Crystal record: ScCuAg2 (P4mm)

This crystal was modelled from ScAuAg2 (P4mm) by replacing Au by Cu.

Our DFT code relaxed the cell in r2SCAN, with our DFT code's soft PAW datasets, plane waves to 500 eV, Gaussian smearing of 0.1 eV. A copy was also relaxed with the hybrid HSE06 (our DFT code).

Computing times, on virtual CPUs of a shared Intel Xeon server
Method | k-points | One run
r2SCAN (our DFT code) | 10×10×6 | 98 s on 1 CPU
r2SCAN+SOC (our DFT code) | 10×10×6 | 3 min on 1 CPU
HSE06 (our DFT code) | 8×8×5 | 2.5 min on 2 CPUs
One run is the wall time to compute the 4-atom cell from scratch, at fixed geometry with those k-points, plus any analysis of its bands, orbitals and charges, which differs between methods.

The plasma energy is the unscreened one, from the bands' slopes on the Fermi surface, which was sampled on a fine grid of its own, and not on the k-mesh. It is not the plasmon's energy, which is shifted by transitions between bands. Among metals that have been measured, Drude fits to optical data mostly come within 10% of such values for simple and noble metals. They are up to about 40% lower for transition metals and their compounds, and lower still for strongly correlated ones. The mean over directions is a root mean square. The product ρλ of resistivity and mean free path follows from the Fermi surface alone, which was sampled on a fine grid of its own, and not on the k-mesh. It assumes one mean free path λ for all electrons, and gives neither ρ nor λ by itself. The smaller it is, the less resistivity a thin film's or wire's surfaces add. As a guide to real films it is rough: among metals that have been measured, fits to resistivity against thickness match it for some, and are larger for most, at times tenfold. The mean over directions is a harmonic one, and can be far from the value in any one direction: here the values in the basal plane and along c differ by a factor of up to 1.7. HSE06 tends to make a metal's bands too wide and its moments too large, so a GGA is often nearer to measurement.

{"space_group": "P4mm (No. 99)", "abc_angstrom": [3.329, 3.329, 6.149], "angles": [90, 90, 90], "sites": [["Sc", "1a", 0, 0, 0.0047], ["Ag", "1a", 0, 0, 0.4704], ["Ag", "1b", 0.5, 0.5, 0.7261], ["Cu", "1b", 0.5, 0.5, 0.2499]]}

Property | r2SCAN | HSE06
Formation energy (eV/atom) | −0.130 | −0.141
Volume per atom (Å³) | 17.04 | 17.46
Drude plasma energy (mean over directions), in eV | 5.11 | n/a
Resistivity times mean free path, ρλ (mean over directions), in 10⁻¹⁶ Ω m² | 12.3 | n/a

It has no band gap in r2SCAN. It has none in HSE06 either. Local-orbital vdW-DF2 in the program SIESTA disagrees on the volume per atom, giving 19.15 Å³.

At 0 K, PBEsol in our DFT code finds an imaginary vibration in a supercell of 128 atoms, which may only come from too few k-points.